Relaxed structures: LiCaGaN2

Films of LiCaGaN2 with (010) faces were cut to different thicknesses. Each has the bulk's composition, and bare surfaces. The in-plane lattice was held at the bulk's, and all atoms relaxed.

LiCaGaN2 (P21/c), relaxed in HSE06:
{"group": "P2_1/c", "cell": {"a": 5.767, "b": 6.909, "c": 5.871, "beta": 90.05}, "sites": [["Ca", "4e", 0.4766, 0.6273, 0.2573], ["Ga", "4e", 0.1231, 0.1407, 0.5782], ["Li", "4e", 0.1319, 0.6033, 0.5902], ["N", "4e", 0.2205, 0.6104, 0.93], ["N", "4e", 0.2388, 0.1384, 0.9012]]}

LiCaGaN2 (P21/c), relaxed in PBEsol:
{"group": "P2_1/c", "cell": {"a": 5.745, "b": 6.882, "c": 5.859, "beta": 90.03}, "sites": [["Ca", "4e", 0.4783, 0.6267, 0.2571], ["Ga", "4e", 0.1247, 0.1401, 0.5794], ["Li", "4e", 0.1329, 0.6056, 0.5891], ["N", "4e", 0.2224, 0.612, 0.9298], ["N", "4e", 0.2413, 0.1371, 0.9029]]}

LiCaGaN2 (P21/c), relaxed in r2SCAN+D4:
{"group": "P2_1/c", "cell": {"a": 5.751, "b": 6.884, "c": 5.856, "beta": 90.02}, "sites": [["Ca", "4e", 0.4782, 0.6269, 0.2573], ["Ga", "4e", 0.1236, 0.1402, 0.5791], ["Li", "4e", 0.1321, 0.6051, 0.589], ["N", "4e", 0.2214, 0.6113, 0.9295], ["N", "4e", 0.2392, 0.1375, 0.9026]]}

The (010) surface of LiCaGaN2 (P21/c), 3.4 Å film, relaxed in HSE06:
10
Lattice="5.8705 -0.001 0 -0.0042 5.7673 0 0 0 14.9291" pbc="T T F"
Li 5.371 0.313 6.267
N 2.889 1.23 6.714
N 0.372 4.434 6.682
Ga 1.959 5.359 6.721
Ca 4.411 3.091 6.993
Ca 1.455 2.675 7.936
Ga 3.907 0.408 8.208
N 5.494 1.332 8.247
N 2.977 4.536 8.215
Li 0.496 5.453 8.663

The (010) surface of LiCaGaN2 (P21/c), 3.4 Å film, relaxed in PBEsol:
10
Lattice="5.8593 0.0001 0 -0.003 5.7448 0 0 0 14.9291" pbc="T T F"
Li 5.327 0.315 6.234
N 2.908 1.227 6.694
N 0.36 4.405 6.683
Ga 1.945 5.345 6.714
Ca 4.397 3.089 7.014
Ca 1.46 2.656 7.915
Ga 3.911 0.4 8.215
N 5.497 1.339 8.246
N 2.948 4.518 8.235
Li 0.529 5.43 8.695

The (010) surface of LiCaGaN2 (P21/c), 3.4 Å film, relaxed in r2SCAN:
10
Lattice="5.8755 -0.0006 0 -0.0038 5.7698 0 0 0 14.9291" pbc="T T F"
Li 5.368 0.315 6.246
N 2.897 1.228 6.701
N 0.374 4.43 6.685
Ga 1.96 5.359 6.717
Ca 4.409 3.1 6.992
Ca 1.463 2.669 7.937
Ga 3.912 0.41 8.212
N 5.497 1.339 8.245
N 2.975 4.541 8.228
Li 0.504 5.454 8.683

The (010) surface of LiCaGaN2 (P21/c), 3.4 Å film, relaxed in r2SCAN+D4:
10
Lattice="5.856 0.0008 0 -0.0024 5.7509 0 0 0 14.9291" pbc="T T F"
Li 5.315 0.311 6.227
N 2.91 1.219 6.69
N 0.368 4.416 6.667
Ga 1.949 5.349 6.707
Ca 4.394 3.093 7.004
Ca 1.46 2.659 7.926
Ga 3.904 0.403 8.223
N 2.944 4.533 8.239
N 5.486 1.335 8.262
Li 0.538 5.441 8.702

The (010) surface of LiCaGaN2 (P21/c), 6.9 Å film, relaxed in HSE06:
20
Lattice="5.8705 -0.001 0 -0.0042 5.7673 0 0 0 18.3702" pbc="T T F"
Li 5.14 0.201 6.547
Ca 4.58 3.05 6.633
N 0.529 4.473 6.648
N 3.021 1.284 6.682
Ga 2.089 5.419 6.764
Ca 1.631 2.804 7.972
N 3.452 4.566 8.075
N 5.518 1.423 8.424
Ga 3.696 0.76 8.474
Li 5.546 4.849 8.474
Ga 0.761 0.761 9.897
N 2.583 1.423 9.946
Li 2.611 4.85 9.896
N 0.517 4.567 10.295
Ca 4.567 2.803 10.398
Ga 5.024 5.419 11.607
N 0.086 1.285 11.688
Ca 1.645 3.05 11.737
N 3.464 4.473 11.723
Li 2.205 0.202 11.823

The (010) surface of LiCaGaN2 (P21/c), 6.9 Å film, relaxed in PBEsol:
20
Lattice="5.8593 0.0001 0 -0.003 5.7448 0 0 0 18.3702" pbc="T T F"
Li 5.114 0.204 6.522
N 3.017 1.286 6.686
Ca 4.572 3.038 6.653
N 0.521 4.442 6.657
Ga 2.077 5.398 6.775
Ca 1.634 2.791 7.975
N 3.456 4.538 8.086
N 5.517 1.436 8.41
Ga 3.696 0.763 8.482
Li 5.538 4.829 8.477
Ga 0.766 0.763 9.888
Li 2.608 4.829 9.893
N 2.588 1.436 9.96
N 0.526 4.538 10.284
Ca 4.563 2.791 10.395
Ga 5.006 5.399 11.595
N 0.088 1.286 11.684
Ca 1.642 3.038 11.717
N 3.45 4.442 11.713
Li 2.184 0.204 11.848

The (010) surface of LiCaGaN2 (P21/c), 6.9 Å film, relaxed in r2SCAN:
20
Lattice="5.8755 -0.0006 0 -0.0038 5.7698 0 0 0 18.3702" pbc="T T F"
Li 5.163 0.222 6.528
Ca 4.574 3.059 6.628
N 0.529 4.472 6.649
N 3.02 1.282 6.682
Ga 2.094 5.413 6.762
Ca 1.628 2.801 7.979
N 3.457 4.559 8.088
N 5.521 1.423 8.419
Ga 3.698 0.758 8.473
Li 5.549 4.856 8.471
Ga 0.76 0.758 9.897
Li 2.611 4.857 9.9
N 2.583 1.424 9.951
N 0.519 4.56 10.282
Ca 4.566 2.801 10.391
Ga 5.032 5.413 11.608
N 0.082 1.282 11.688
Ca 1.636 3.059 11.742
N 3.467 4.471 11.721
Li 2.226 0.222 11.842

The (010) surface of LiCaGaN2 (P21/c), 6.9 Å film, relaxed in r2SCAN+D4:
20
Lattice="5.856 0.0008 0 -0.0024 5.7509 0 0 0 18.3702" pbc="T T F"
Li 5.15 0.229 6.529
Ca 4.557 3.051 6.625
N 3.011 1.279 6.685
N 0.526 4.456 6.65
Ga 2.088 5.395 6.766
Ca 1.623 2.794 7.986
N 3.446 4.541 8.097
N 5.506 1.421 8.418
Ga 3.687 0.755 8.476
Li 5.53 4.839 8.468
Ga 0.759 0.755 9.894
Li 2.602 4.839 9.903
N 2.578 1.421 9.953
N 0.518 4.54 10.273
Ca 4.551 2.795 10.384
Ga 5.016 5.395 11.604
N 0.083 1.278 11.685
Ca 1.629 3.051 11.745
N 3.454 4.456 11.72
Li 2.222 0.228 11.842

The (010) surface of LiCaGaN2 (P21/c), 10.3 Å film, relaxed in HSE06:
30
Lattice="5.8705 -0.001 0 -0.0042 5.7673 0 0 0 21.8113" pbc="T T F"
Li 4.981 0.158 6.489
Ca 4.428 2.977 6.62
N 0.385 4.402 6.613
N 2.886 1.183 6.68
Ga 1.945 5.336 6.752
Ca 1.475 2.745 8.016
N 3.315 4.457 8.142
N 5.348 1.355 8.396
Li 5.487 4.899 8.386
Ga 3.53 0.649 8.486
N 2.407 1.351 9.939
Ga 0.52 0.717 9.955
Ca 4.373 2.954 10.08
Li 2.389 4.942 10.138
N 0.391 4.494 10.185
N 5.475 1.272 11.626
Li 3.477 0.825 11.674
Ca 1.493 2.812 11.731
N 3.46 4.416 11.872
Ga 5.346 5.049 11.856
Ga 2.337 5.117 13.325
Li 0.38 0.867 13.425
N 0.518 4.411 13.415
N 2.552 1.309 13.669
Ca 4.391 3.021 13.795
Ga 3.922 0.43 15.059
N 2.981 4.584 15.131
N 5.482 1.364 15.198
Ca 1.438 2.789 15.192
Li 0.886 5.608 15.322

The (010) surface of LiCaGaN2 (P21/c), 10.3 Å film, relaxed in PBEsol:
30
Lattice="5.8593 0.0001 0 -0.003 5.7448 0 0 0 21.8113" pbc="T T F"
Li 4.965 0.17 6.472
Ca 4.411 2.974 6.647
N 0.374 4.372 6.63
N 2.88 1.185 6.687
Ga 1.93 5.317 6.766
Ca 1.473 2.732 8.027
N 3.315 4.427 8.171
N 5.345 1.367 8.389
Li 5.474 4.883 8.397
Ga 3.526 0.652 8.498
Ga 0.525 0.723 9.958
N 2.41 1.363 9.952
Ca 4.368 2.94 10.087
Li 2.39 4.915 10.129
N 0.396 4.467 10.185
N 5.46 1.278 11.626
Li 3.466 0.83 11.683
Ca 1.489 2.805 11.724
N 3.447 4.382 11.859
Ga 5.331 5.022 11.853
Ga 2.331 5.093 13.314
Li 0.383 0.862 13.414
N 0.512 4.378 13.422
N 2.541 1.318 13.64
Ca 4.384 3.013 13.784
Ga 3.927 0.428 15.046
N 2.976 4.56 15.124
N 5.482 1.373 15.181
Ca 1.446 2.771 15.164
Li 0.891 5.575 15.34

The (010) surface of LiCaGaN2 (P21/c), 10.3 Å film, relaxed in r2SCAN:
30
Lattice="5.8755 -0.0006 0 -0.0038 5.7698 0 0 0 21.8113" pbc="T T F"
Li 5.006 0.183 6.471
Ca 4.42 2.993 6.617
N 0.385 4.405 6.616
N 2.885 1.185 6.677
Ga 1.95 5.335 6.748
Ca 1.472 2.744 8.018
N 3.321 4.455 8.158
N 5.351 1.361 8.391
Li 5.49 4.91 8.387
Ga 3.531 0.651 8.485
N 2.41 1.356 9.941
Ga 0.521 0.722 9.957
Ca 4.376 2.955 10.08
Li 2.393 4.945 10.131
N 0.394 4.495 10.182
N 5.478 1.274 11.629
Li 3.479 0.824 11.68
Ca 1.496 2.814 11.731
N 3.462 4.414 11.87
Ga 5.351 5.048 11.854
Ga 2.34 5.118 13.327
Li 0.382 0.86 13.425
N 0.52 4.408 13.42
N 2.551 1.314 13.654
Ca 4.399 3.025 13.793
Ga 3.922 0.434 15.063
N 2.987 4.584 15.134
N 5.486 1.364 15.195
Ca 1.452 2.776 15.195
Li 0.866 5.587 15.34

The (010) surface of LiCaGaN2 (P21/c), 10.3 Å film, relaxed in r2SCAN+D4:
30
Lattice="5.856 0.0008 0 -0.0024 5.7509 0 0 0 21.8113" pbc="T T F"
Li 4.992 0.191 6.48
Ca 4.403 2.988 6.621
N 0.382 4.392 6.624
N 2.876 1.186 6.687
Ga 1.944 5.32 6.759
Ca 1.466 2.74 8.032
N 3.31 4.44 8.171
N 5.337 1.36 8.396
Li 5.471 4.895 8.392
Ga 3.521 0.651 8.494
N 2.404 1.354 9.948
Ga 0.52 0.72 9.961
Ca 4.361 2.947 10.081
Li 2.388 4.927 10.133
N 0.396 4.478 10.181
N 5.457 1.274 11.63
Li 3.466 0.825 11.678
Ca 1.492 2.804 11.731
N 3.449 4.397 11.863
Ga 5.333 5.032 11.851
Ga 2.333 5.101 13.317
Li 0.383 0.857 13.419
N 0.517 4.392 13.416
N 2.544 1.312 13.64
Ca 4.387 3.011 13.78
Ga 3.91 0.431 15.052
N 2.978 4.566 15.124
N 5.472 1.36 15.187
Ca 1.451 2.764 15.191
Li 0.861 5.56 15.332

The (010) surface of LiCaGaN2 (P21/c), 13.8 Å film, relaxed in HSE06:
40
Lattice="5.8705 -0.001 0 -0.0042 5.7673 0 0 0 25.2524" pbc="T T F"
Li 5.027 0.181 6.471
Ca 4.501 3.01 6.613
N 0.454 4.44 6.602
N 2.96 1.215 6.668
Ga 2.016 5.37 6.739
Ca 1.544 2.774 8.006
N 3.384 4.493 8.126
N 5.412 1.397 8.404
Li 5.579 4.96 8.375
Ga 3.596 0.684 8.481
N 2.468 1.388 9.925
Ga 0.58 0.763 9.969
Ca 4.449 3.025 10.047
Li 2.438 4.954 10.11
N 0.464 4.549 10.183
Li 3.518 0.786 11.598
N 5.536 1.324 11.668
Ca 1.581 2.82 11.752
N 3.566 4.428 11.841
Ga 5.459 5.102 11.885
N 0.631 4.429 13.411
Ga 2.524 5.103 13.367
Ca 4.517 2.819 13.501
N 2.601 1.324 13.584
Li 0.583 0.787 13.654
N 3.399 4.548 15.07
Li 5.373 4.953 15.142
Ca 1.514 3.026 15.205
Ga 3.516 0.763 15.283
N 5.404 1.387 15.328
Ga 0.66 0.685 16.771
N 2.477 1.397 16.848
Li 2.644 4.96 16.877
N 0.449 4.493 17.126
Ca 4.479 2.773 17.247
Ga 4.951 5.369 18.513
N 0.025 1.216 18.585
Ca 1.566 3.01 18.64
N 3.389 4.439 18.65
Li 2.091 0.181 18.782

The (010) surface of LiCaGaN2 (P21/c), 13.8 Å film, relaxed in PBEsol:
40
Lattice="5.8593 0.0001 0 -0.003 5.7448 0 0 0 25.2524" pbc="T T F"
Li 5.015 0.193 6.459
Ca 4.485 3.005 6.646
N 0.445 4.408 6.624
N 2.956 1.217 6.681
Ga 2.005 5.347 6.76
Ca 1.542 2.758 8.021
N 3.384 4.461 8.16
N 5.41 1.406 8.404
Li 5.567 4.942 8.391
Ga 3.593 0.686 8.499
N 2.473 1.401 9.944
Ga 0.587 0.768 9.981
Ca 4.445 3.007 10.061
Li 2.441 4.925 10.106
N 0.469 4.52 10.187
Li 3.507 0.789 11.615
N 5.524 1.33 11.679
Ca 1.578 2.816 11.751
N 3.552 4.397 11.833
Ga 5.444 5.075 11.886
N 0.622 4.397 13.419
Ga 2.514 5.074 13.366
Ca 4.508 2.816 13.502
Li 0.578 0.789 13.637
N 2.594 1.33 13.574
N 3.398 4.52 15.065
Li 5.37 4.925 15.147
Ca 1.516 3.007 15.191
Ga 3.516 0.768 15.272
N 5.402 1.401 15.308
Ga 0.663 0.686 16.754
N 2.481 1.406 16.848
Li 2.637 4.942 16.862
N 0.455 4.461 17.093
Ca 4.471 2.758 17.231
Ga 4.935 5.347 18.492
N 0.026 1.217 18.571
Ca 1.556 3.005 18.607
N 3.375 4.408 18.629
Li 2.086 0.193 18.794

The (010) surface of LiCaGaN2 (P21/c), 13.8 Å film, relaxed in r2SCAN:
40
Lattice="5.8755 -0.0006 0 -0.0038 5.7698 0 0 0 25.2524" pbc="T T F"
Li 5.052 0.204 6.454
Ca 4.493 3.023 6.609
N 0.454 4.441 6.604
N 2.959 1.216 6.666
Ga 2.02 5.368 6.733
Ca 1.541 2.772 8.009
N 3.391 4.488 8.142
N 5.416 1.399 8.398
Li 5.581 4.967 8.375
Ga 3.597 0.683 8.479
N 2.472 1.39 9.927
Ga 0.581 0.764 9.971
Ca 4.452 3.021 10.047
Li 2.444 4.956 10.104
N 0.467 4.546 10.179
Li 3.519 0.784 11.609
N 5.54 1.323 11.671
Ca 1.583 2.824 11.749
N 3.567 4.425 11.839
Ga 5.463 5.098 11.882
N 0.629 4.425 13.414
Ga 2.525 5.099 13.371
Ca 4.521 2.823 13.504
Li 0.581 0.784 13.644
N 2.602 1.323 13.582
N 3.404 4.546 15.074
Li 5.382 4.956 15.148
Ca 1.515 3.021 15.205
Ga 3.519 0.764 15.282
N 5.41 1.39 15.325
Ga 0.659 0.683 16.773
N 2.478 1.399 16.854
Li 2.643 4.967 16.877
N 0.453 4.488 17.11
Ca 4.479 2.772 17.243
Ga 4.958 5.368 18.519
N 0.022 1.216 18.587
Ca 1.555 3.023 18.643
N 3.392 4.441 18.648
Li 2.114 0.204 18.798

The (010) surface of LiCaGaN2 (P21/c), 13.8 Å film, relaxed in r2SCAN+D4:
40
Lattice="5.856 0.0008 0 -0.0024 5.7509 0 0 0 25.2524" pbc="T T F"
Li 5.041 0.212 6.468
Ca 4.476 3.017 6.62
N 0.451 4.425 6.619
N 2.95 1.215 6.682
Ga 2.015 5.351 6.752
Ca 1.535 2.766 8.028
N 3.38 4.471 8.162
N 5.402 1.396 8.409
Li 5.561 4.95 8.387
Ga 3.587 0.682 8.495
N 2.467 1.388 9.941
Ga 0.582 0.761 9.98
Ca 4.438 3.01 10.055
Li 2.44 4.937 10.113
N 0.469 4.526 10.184
Li 3.505 0.784 11.614
N 5.519 1.322 11.676
Ca 1.579 2.814 11.752
N 3.553 4.41 11.838
Ga 5.443 5.082 11.884
N 0.625 4.409 13.414
Ga 2.515 5.081 13.368
Ca 4.507 2.815 13.5
Li 0.577 0.783 13.638
N 2.591 1.321 13.576
N 3.397 4.526 15.068
Li 5.368 4.938 15.139
Ca 1.51 3.01 15.198
Ga 3.51 0.761 15.272
N 5.395 1.388 15.312
Ga 0.659 0.682 16.757
N 2.474 1.395 16.844
Li 2.633 4.949 16.865
N 0.452 4.471 17.09
Ca 4.463 2.766 17.224
Ga 4.943 5.351 18.5
N 0.022 1.215 18.571
Ca 1.548 3.017 18.633
N 3.379 4.426 18.634
Li 2.113 0.212 18.784
